Relaxed structures: Mg2Zn2S2SeTe

Biaxial strain was applied to Mg2Zn2S2SeTe in the (001) plane. Positive strain is tensile. Indices refer to the conventional cell of the ordered crystal (P1). The atoms and the rest of the lattice relaxed, so that the only stress is the imposed one.

Mg2Zn2S2SeTe (P1), relaxed in PBE (VASP):
16
Lattice="-6.6991 0 0 0.0069 -7.1427 0 0.0075 0.0084 8.2942" pbc="T T T"
S -5.92 -4.834 0.069
Mg -3.449 -4.697 0.057
Mg -0.152 -2.589 0.069
S -2.579 -2.375 0.077
Se -2.479 -5.953 2.138
Zn -6.685 -5.798 2.122
Zn -3.153 -1.25 2.123
Te -5.795 -1.132 2.124
S -5.825 -4.705 4.06
Zn -3.421 -4.681 4.087
S -2.465 -2.478 4.063
Zn -0.088 -2.547 4.091
Se -2.573 -5.81 6.161
Mg -6.671 -5.74 6.17
Te -5.876 -1.253 6.179
Mg -3.063 -1.248 6.177

Mg2Zn2S2SeTe (P1), -1% biaxial strain in the (001) plane, relaxed in PBE (VASP):
16
Lattice="-6.6321 0 -0.0001 0.0068 -7.0712 -0.0001 0.0075 0.0084 8.3728" pbc="T T T"
S -5.866 -4.81 0.071
Mg -3.409 -4.649 0.056
Mg -0.144 -2.565 0.067
S -2.56 -2.331 0.079
Zn -6.617 -5.742 2.141
Zn -3.114 -1.232 2.142
Te -5.744 -1.141 2.147
Se -2.464 -5.874 2.16
S -5.774 -4.68 4.097
Zn -3.388 -4.629 4.126
Zn -0.088 -2.527 4.131
S -2.45 -2.435 4.1
Mg -6.593 -5.68 6.23
Se -2.552 -5.73 6.218
Te -5.817 -1.261 6.235
Mg -3.009 -1.234 6.237

Mg2Zn2S2SeTe (P1), -2% biaxial strain in the (001) plane, relaxed in PBE (VASP):
16
Lattice="-6.5651 0 -0.0005 0.0068 -6.9998 -0.0007 0.008 0.0091 8.4587" pbc="T T T"
S -5.814 -4.788 0.072
Mg -3.369 -4.599 0.055
Mg -0.135 -2.542 0.064
S -2.542 -2.283 0.081
Se -2.449 -5.791 2.183
Zn -6.547 -5.688 2.161
Te -5.694 -1.154 2.171
Zn -3.072 -1.213 2.163
S -5.725 -4.658 4.138
S -2.436 -2.388 4.141
Zn -3.356 -4.576 4.169
Zn -0.087 -2.509 4.173
Mg -6.514 -5.62 6.296
Se -2.532 -5.646 6.28
Te -5.759 -1.272 6.293
Mg -2.955 -1.217 6.303

Mg2Zn2S2SeTe (P1), -3% biaxial strain in the (001) plane, relaxed in PBE (VASP):
16
Lattice="-6.4981 0 -0.0006 0.0067 -6.9284 -0.0008 0.008 0.009 8.5492" pbc="T T T"
S -5.762 -4.77 0.074
Mg -3.329 -4.547 0.053
Mg -0.127 -2.521 0.062
S -2.524 -2.233 0.082
Se -2.435 -5.706 2.207
Zn -6.477 -5.635 2.182
Te -5.644 -1.17 2.198
Zn -3.031 -1.192 2.184
S -5.677 -4.641 4.182
Zn -3.322 -4.52 4.213
Zn -0.087 -2.494 4.221
S -2.422 -2.338 4.184
Se -2.512 -5.559 6.345
Mg -6.434 -5.561 6.366
Te -5.701 -1.286 6.357
Mg -2.898 -1.199 6.372

Mg2Zn2S2SeTe (P1), -3% biaxial strain in the (001) plane, other dimensions held, relaxed in PBE (VASP):
16
Lattice="-6.4981 0 0 0.0067 -6.9284 0 0.0072 0.0081 8.2942" pbc="T T T"
S -5.753 -4.745 0.07
Mg -3.339 -4.55 0.054
Mg -0.141 -2.526 0.063
S -2.521 -2.262 0.079
Se -2.426 -5.736 2.138
Zn -6.486 -5.631 2.121
Zn -3.038 -1.196 2.123
Te -5.633 -1.137 2.126
S -5.667 -4.608 4.058
Zn -3.329 -4.53 4.086
Zn -0.092 -2.483 4.097
S -2.414 -2.369 4.062
Mg -6.45 -5.567 6.171
Se -2.504 -5.589 6.159
Te -5.684 -1.251 6.18
Mg -2.908 -1.198 6.179
